Pt3Cd2Cu (P-3m1)

Pt3Cd2Cu was built from Pt3Ag2Cu (P-3m1) by replacing Ag by Cd.

Method
We optimised the atoms and lattice with plane-wave r2SCAN in our DFT code, keeping the symmetry. For comparison we relaxed it with the hybrid HSE06 (our DFT code), PBEsol (our DFT code) and the machine-learned potential MACE-MPA-0.

Computing times, on virtual CPUs of a shared AMD EPYC server
Method | k-points | One run
r2SCAN (our DFT code) | 17×17×3 | 61 s on 1 CPU
PBEsol (our DFT code) | 17×17×3 | 38 s on 1 CPU
OFR2 (VASP) | 17×17×3 | not given
HSEsol (our DFT code) | 14×14×3 | 29 s on 8 CPUs
HSE06 (our DFT code) | 14×14×3 | 32 s on 8 CPUs
MACE-MPA-0 | n/a | under 1 s on 1 CPU
One run is the wall time to compute the 6-atom cell from scratch, at fixed geometry with those k-points, plus any analysis of its bands, orbitals and charges, which differs between methods.

HSE06 tends to make a metal's bands too wide and its moments too large, so a GGA is often nearer to measurement. The density of states is a broadened average over interpolated bands, and can be 20% or more from the value at the Fermi level itself.

Structure
The crystal is trigonal (P-3m1). Its primitive cell in JSON:
{"lattice_angstrom": [[1.4404, 2.4948, 0.0], [1.4404, -2.4948, 0.0], [0.0, 0.0, -13.2868]], "species": ["Cu", "Cd", "Cd", "Pt", "Pt", "Pt"], "fractional": [[0.0, 0.0, 0.5], [0.3333, 0.6667, 0.8252], [0.6667, 0.3333, 0.1748], [0.0, 0.0, 0.0], [0.3333, 0.6667, 0.3486], [0.6667, 0.3333, 0.6514]]}

Properties
Formation energy (eV/atom): r2SCAN gives −0.182, HSE06 gives −0.227, PBEsol gives −0.142, MACE-MPA-0 gives −0.159
Volume per atom (Å³): r2SCAN gives 15.91, HSE06 gives 16.00, PBEsol gives 15.58, MACE-MPA-0 gives 16.32
Bulk modulus (GPa): PBEsol gives 184, MACE-MPA-0 gives 160
Density of states at E_F (states/eV per atom): r2SCAN gives 0.51, HSE06 gives 0.41, PBEsol gives 0.54
Shear modulus (GPa): PBEsol gives 53, MACE-MPA-0 gives 45
Debye temperature from elasticity (K): PBEsol gives 248, MACE-MPA-0 gives 230

It has no band gap in r2SCAN, and the states at the Fermi level are mainly Pt d. It has none in HSEsol or HSE06 either.

Stability
At 0 K, r2SCAN finds no imaginary vibration at the zone centre.